Relaxed structures: Pt3S2Se4

One point defect at a time was put into Pt3S2Se4: S vacancy; Pt-on-S antisite; S interstitial. The perfect cell has 27 atoms. Its lattice was held, and the atoms relaxed.

A neutral S vacancy in Pt3S2Se4 (C2/m), 27-atom cell, relaxed in PBEsol (VASP):
26
Lattice="5.7806 -5.5414 0.4579 -5.7806 -5.5414 -0.4579 1.1373 0 -7.9559" pbc="T T T"
Se -3.026 -5.541 -8.112
Pt 1.107 -9.243 -7.932
Pt 1.107 -1.84 -7.932
Se 2.762 -7.391 -7.609
Se 2.762 -3.692 -7.609
Pt -2.992 -5.541 -5.555
Se 1.069 -5.541 -5.451
Se 1.11 -9.267 -5.407
Se 1.11 -1.816 -5.407
S -1.541 -7.365 -5.223
S -1.541 -3.717 -5.223
Pt 2.728 -7.392 -5.103
Pt 2.728 -3.691 -5.103
S 4.237 -5.541 -4.779
Pt -1.558 -7.412 -2.895
Pt -1.558 -3.671 -2.895
S 2.691 -7.413 -2.718
S 2.691 -3.67 -2.718
Se 0.002 -5.541 -2.555
Se 0.111 -9.328 -2.462
Se 0.111 -1.755 -2.462
Pt 4.174 -5.541 -2.376
Se -1.664 -7.382 -0.403
Se -1.664 -3.701 -0.403
Pt -0.017 -5.541 -0.022
Se 4.09 -5.541 0.138

A neutral Pt-on-S antisite in Pt3S2Se4 (C2/m), 27-atom cell, relaxed in PBEsol (VASP):
27
Lattice="5.7806 -5.5414 0.4579 -5.7806 -5.5414 -0.4579 1.1373 0 -7.9559" pbc="T T T"
Se 2.793 -7.383 -7.609
Se 2.793 -3.7 -7.609
Se 1.095 -9.251 -5.466
Pt -3.082 -5.541 -5.543
Se 1.084 -5.541 -5.45
Se 1.095 -1.832 -5.466
S -1.607 -7.335 -5.171
S -1.607 -3.748 -5.171
Pt 2.733 -7.392 -5.1
Pt 2.733 -3.691 -5.1
S 4.258 -5.541 -4.798
Pt -3.581 -5.541 -2.906
Pt -1.633 -7.406 -2.839
Pt -1.633 -3.676 -2.839
S 2.715 -7.37 -2.708
S 2.715 -3.712 -2.708
Se 0.278 -9.392 -2.508
Se -0.072 -5.541 -2.527
Se 0.278 -1.69 -2.508
Pt 4.252 -5.541 -2.408
Se -1.634 -7.414 -0.367
Se -4.068 -5.541 -0.381
Se -1.634 -3.669 -0.367
Pt 0.035 -9.242 -0.021
Pt -0.008 -5.541 -0.01
Pt 0.035 -1.841 -0.021
Se 4.18 -5.541 0.087

A neutral S interstitial in Pt3S2Se4 (C2/m), 27-atom cell, relaxed in PBEsol (VASP):
28
Lattice="5.7806 -5.5414 0.4579 -5.7806 -5.5414 -0.4579 1.1373 0 -7.9559" pbc="T T T"
Se -2.958 -5.55 -8.067
Pt 1.134 -9.261 -7.931
Pt 1.069 -5.594 -7.868
Pt 1.186 -1.906 -7.92
Se 2.761 -7.4 -7.567
Se 2.771 -3.769 -7.503
Pt -3.04 -5.523 -5.569
Se 1.068 -9.244 -5.415
Se 1.06 -5.551 -5.358
Se 1.06 -1.807 -5.443
S -1.475 -7.331 -5.307
S -1.504 -3.705 -5.25
Pt 2.727 -7.405 -5.065
Pt 2.709 -3.656 -5.098
S 4.213 -5.527 -4.72
S -3.122 -5.517 -3.176
Pt -1.608 -7.35 -2.86
S 2.393 -3.091 -2.932
Pt -1.564 -3.754 -2.834
S 2.713 -7.505 -2.687
Se 0.007 -9.262 -2.497
Se 0.116 -1.921 -2.486
Se 0.022 -5.631 -2.447
Pt 4.274 -5.718 -2.319
S 2.363 -4.689 -1.856
Se -1.697 -7.439 -0.328
Se -1.671 -3.729 -0.31
Se 4.208 -5.629 0.208
